Relaxed structures: WSnS3Se

Biaxial strain was applied to WSnS3Se in the (0001) plane. Positive strain is tensile. The atoms and the rest of the lattice relaxed, so that the only stress is the imposed one.

WSnS3Se (P3m1), relaxed in PBE+D3(BJ):
{"group": "P3m1", "cell": {"a": 3.356, "c": 12.459}, "sites": [["S", "1a", 0, 0, 0.1068], ["S", "1c", "2/3", "1/3", 0.6326], ["S", "1c", "2/3", "1/3", 0.8746], ["Se", "1a", 0, 0, 0.3939], ["Sn", "1c", "2/3", "1/3", 0.2386], ["W", "1a", 0, 0, 0.7535]]}

WSnS3Se (P3m1), -2% biaxial strain in the (0001) plane, relaxed in PBE+D3(BJ):
{"group": "P3m1", "cell": {"a": 3.288, "c": 12.715}, "sites": [["S", "1a", 0, 0, 0.1045], ["S", "1c", "2/3", "1/3", 0.6344], ["S", "1c", "2/3", "1/3", 0.8749], ["Se", "1a", 0, 0, 0.3965], ["Sn", "1c", "2/3", "1/3", 0.2352], ["W", "1a", 0, 0, 0.7546]]}

WSnS3Se (P3m1), -1% biaxial strain in the (0001) plane, relaxed in PBE+D3(BJ):
{"group": "P3m1", "cell": {"a": 3.322, "c": 12.54}, "sites": [["S", "1a", 0, 0, 0.1064], ["S", "1c", "2/3", "1/3", 0.6327], ["S", "1c", "2/3", "1/3", 0.8749], ["Se", "1a", 0, 0, 0.3943], ["Sn", "1c", "2/3", "1/3", 0.238], ["W", "1a", 0, 0, 0.7537]]}

WSnS3Se (P3m1), +1% biaxial strain in the (0001) plane, relaxed in PBE+D3(BJ):
{"group": "P3m1", "cell": {"a": 3.389, "c": 12.373}, "sites": [["S", "1a", 0, 0, 0.1071], ["S", "1c", "2/3", "1/3", 0.6325], ["S", "1c", "2/3", "1/3", 0.8748], ["Se", "1a", 0, 0, 0.3929], ["Sn", "1c", "2/3", "1/3", 0.2391], ["W", "1a", 0, 0, 0.7536]]}

WSnS3Se (P3m1), +2% biaxial strain in the (0001) plane, relaxed in PBE+D3(BJ):
{"group": "P3m1", "cell": {"a": 3.422, "c": 12.178}, "sites": [["S", "1a", 0, 0, 0.1079], ["S", "1c", "2/3", "1/3", 0.6308], ["S", "1c", "2/3", "1/3", 0.8753], ["Se", "1a", 0, 0, 0.3917], ["Sn", "1c", "2/3", "1/3", 0.2412], ["W", "1a", 0, 0, 0.7531]]}

WSnS3Se (P3m1), +2% biaxial strain in the (0001) plane, other dimensions held, relaxed in PBE+D3(BJ):
{"group": "P3m1", "cell": {"a": 3.422, "c": 12.464}, "sites": [["S", "1a", 0, 0, 0.1101], ["S", "1c", "2/3", "1/3", 0.6336], ["S", "1c", "2/3", "1/3", 0.873], ["Se", "1a", 0, 0, 0.3894], ["Sn", "1c", "2/3", "1/3", 0.2406], ["W", "1a", 0, 0, 0.7533]]}
